Relaxed structures: IrCoZn6

In IrCoZn6, every Co atom was replaced by Fe, Ni or Cu. Each began in the structure of IrCoZn6, and the atoms and the lattice relaxed within its symmetry.

IrFeZn6 (Pmm2), spin-polarized, not the ground state, relaxed in PBEsol (our DFT code):
{"group": "Pmm2", "cell": {"a": 4.224, "b": 5.191, "c": 4.785}, "sites": [["Fe", "1a", 0, 0, 0.0132], ["Ir", "1d", 0.5, 0.5, 0.3242], ["Zn", "1b", 0, 0.5, 0.007], ["Zn", "1c", 0.5, 0, 0.3085], ["Zn", "2g", 0, 0.2437, 0.5095], ["Zn", "2h", 0.5, 0.249, 0.8246]]}

IrFeZn6 (Pmm2), spin-polarized, not the ground state, relaxed in optPBE-vdW (VASP):
{"group": "Pmm2", "cell": {"a": 4.324, "b": 5.301, "c": 4.915}, "sites": [["Fe", "1a", 0, 0, 0.0128], ["Ir", "1d", 0.5, 0.5, 0.3263], ["Zn", "1b", 0, 0.5, 0.0134], ["Zn", "1c", 0.5, 0, 0.3028], ["Zn", "2g", 0, 0.2438, 0.5096], ["Zn", "2h", 0.5, 0.2502, 0.8232]]}

IrFeZn6 (Pmm2), spin-polarized, not the ground state, relaxed in r2SCAN+rVV10 (our DFT code):
{"group": "Pmm2", "cell": {"a": 4.248, "b": 5.202, "c": 4.814}, "sites": [["Fe", "1a", 0, 0, 0.0189], ["Ir", "1d", 0.5, 0.5, 0.3215], ["Zn", "1b", 0, 0.5, 0.0077], ["Zn", "1c", 0.5, 0, 0.3117], ["Zn", "2g", 0, 0.2462, 0.5093], ["Zn", "2h", 0.5, 0.2518, 0.8213]]}

IrFeZn6 (Pmm2), spin-polarized, not the ground state, relaxed in HISS (our DFT code):
{"group": "Pmm2", "cell": {"a": 4.319, "b": 5.273, "c": 4.894}, "sites": [["Fe", "1a", 0, 0, 0.0159], ["Ir", "1d", 0.5, 0.5, 0.323], ["Zn", "1b", 0, 0.5, 0.0199], ["Zn", "1c", 0.5, 0, 0.3111], ["Zn", "2g", 0, 0.2524, 0.5067], ["Zn", "2h", 0.5, 0.2579, 0.8188]]}

IrFeZn6 (Pmm2), spin-polarized, not the ground state, relaxed in HSE06 (our DFT code):
{"group": "Pmm2", "cell": {"a": 4.334, "b": 5.293, "c": 4.91}, "sites": [["Fe", "1a", 0, 0, 0.0149], ["Ir", "1d", 0.5, 0.5, 0.3246], ["Zn", "1b", 0, 0.5, 0.0193], ["Zn", "1c", 0.5, 0, 0.309], ["Zn", "2g", 0, 0.2513, 0.5068], ["Zn", "2h", 0.5, 0.2565, 0.8197]]}

IrNiZn6 (Pmm2), relaxed in PBEsol (our DFT code):
{"group": "Pmm2", "cell": {"a": 4.224, "b": 5.227, "c": 4.719}, "sites": [["Ir", "1d", 0.5, 0.5, 0.3351], ["Ni", "1a", 0, 0, 0.9998], ["Zn", "1b", 0, 0.5, 0.0156], ["Zn", "1c", 0.5, 0, 0.2995], ["Zn", "2g", 0, 0.2413, 0.5062], ["Zn", "2h", 0.5, 0.2493, 0.8292]]}

IrNiZn6 (Pmm2), relaxed in optPBE-vdW (VASP):
{"group": "Pmm2", "cell": {"a": 4.314, "b": 5.339, "c": 4.856}, "sites": [["Ir", "1d", 0.5, 0.5, 0.3379], ["Ni", "1a", 0, 0, 0.9946], ["Zn", "1b", 0, 0.5, 0.0233], ["Zn", "1c", 0.5, 0, 0.2935], ["Zn", "2g", 0, 0.2415, 0.5073], ["Zn", "2h", 0.5, 0.2505, 0.8285]]}

IrNiZn6 (Pmm2), relaxed in r2SCAN+rVV10 (our DFT code):
{"group": "Pmm2", "cell": {"a": 4.222, "b": 5.225, "c": 4.718}, "sites": [["Ir", "1d", 0.5, 0.5, 0.3345], ["Ni", "1a", 0, 0, 0.0005], ["Zn", "1b", 0, 0.5, 0.0151], ["Zn", "1c", 0.5, 0, 0.2998], ["Zn", "2g", 0, 0.2412, 0.5066], ["Zn", "2h", 0.5, 0.2491, 0.8289]]}

IrNiZn6 (Pmm2), relaxed in HISS (our DFT code):
{"group": "Pmm2", "cell": {"a": 4.249, "b": 5.23, "c": 4.805}, "sites": [["Ir", "1d", 0.5, 0.5, 0.3326], ["Ni", "1a", 0, 0, 0.0018], ["Zn", "1b", 0, 0.5, 0.0265], ["Zn", "1c", 0.5, 0, 0.294], ["Zn", "2g", 0, 0.2433, 0.5069], ["Zn", "2h", 0.5, 0.2524, 0.8261]]}

IrNiZn6 (Pmm2), relaxed in HSE06 (our DFT code):
{"group": "Pmm2", "cell": {"a": 4.267, "b": 5.261, "c": 4.829}, "sites": [["Ir", "1d", 0.5, 0.5, 0.3344], ["Ni", "1a", 0, 0, 0.9999], ["Zn", "1b", 0, 0.5, 0.027], ["Zn", "1c", 0.5, 0, 0.293], ["Zn", "2g", 0, 0.243, 0.5066], ["Zn", "2h", 0.5, 0.2521, 0.8267]]}

IrCuZn6 (Pmm2), relaxed in PBEsol (our DFT code):
{"group": "Pmm2", "cell": {"a": 4.25, "b": 5.281, "c": 4.734}, "sites": [["Cu", "1a", 0, 0, 0.9983], ["Ir", "1d", 0.5, 0.5, 0.3363], ["Zn", "1b", 0, 0.5, 0.0163], ["Zn", "1c", 0.5, 0, 0.3056], ["Zn", "2g", 0, 0.2447, 0.5026], ["Zn", "2h", 0.5, 0.2532, 0.8297]]}

IrCuZn6 (Pmm2), relaxed in optPBE-vdW (VASP):
{"group": "Pmm2", "cell": {"a": 4.34, "b": 5.408, "c": 4.875}, "sites": [["Cu", "1a", 0, 0, 0.9921], ["Ir", "1d", 0.5, 0.5, 0.3399], ["Zn", "1b", 0, 0.5, 0.0237], ["Zn", "1c", 0.5, 0, 0.3011], ["Zn", "2g", 0, 0.2447, 0.5022], ["Zn", "2h", 0.5, 0.2548, 0.8298]]}

IrCuZn6 (Pmm2), relaxed in r2SCAN+rVV10 (our DFT code):
{"group": "Pmm2", "cell": {"a": 4.249, "b": 5.279, "c": 4.732}, "sites": [["Cu", "1a", 0, 0, 0.9995], ["Ir", "1d", 0.5, 0.5, 0.3354], ["Zn", "1b", 0, 0.5, 0.0154], ["Zn", "1c", 0.5, 0, 0.3064], ["Zn", "2g", 0, 0.2447, 0.5028], ["Zn", "2h", 0.5, 0.2529, 0.8293]]}

IrCuZn6 (Pmm2), relaxed in HISS (our DFT code):
{"group": "Pmm2", "cell": {"a": 4.309, "b": 5.31, "c": 4.792}, "sites": [["Cu", "1a", 0, 0, 0.9992], ["Ir", "1d", 0.5, 0.5, 0.3332], ["Zn", "1b", 0, 0.5, 0.0227], ["Zn", "1c", 0.5, 0, 0.3059], ["Zn", "2g", 0, 0.2478, 0.503], ["Zn", "2h", 0.5, 0.2565, 0.8269]]}

IrCuZn6 (Pmm2), relaxed in HSE06 (our DFT code):
{"group": "Pmm2", "cell": {"a": 4.328, "b": 5.338, "c": 4.812}, "sites": [["Cu", "1a", 0, 0, 0.9975], ["Ir", "1d", 0.5, 0.5, 0.3346], ["Zn", "1b", 0, 0.5, 0.0235], ["Zn", "1c", 0.5, 0, 0.3046], ["Zn", "2g", 0, 0.2475, 0.5028], ["Zn", "2h", 0.5, 0.2561, 0.8275]]}
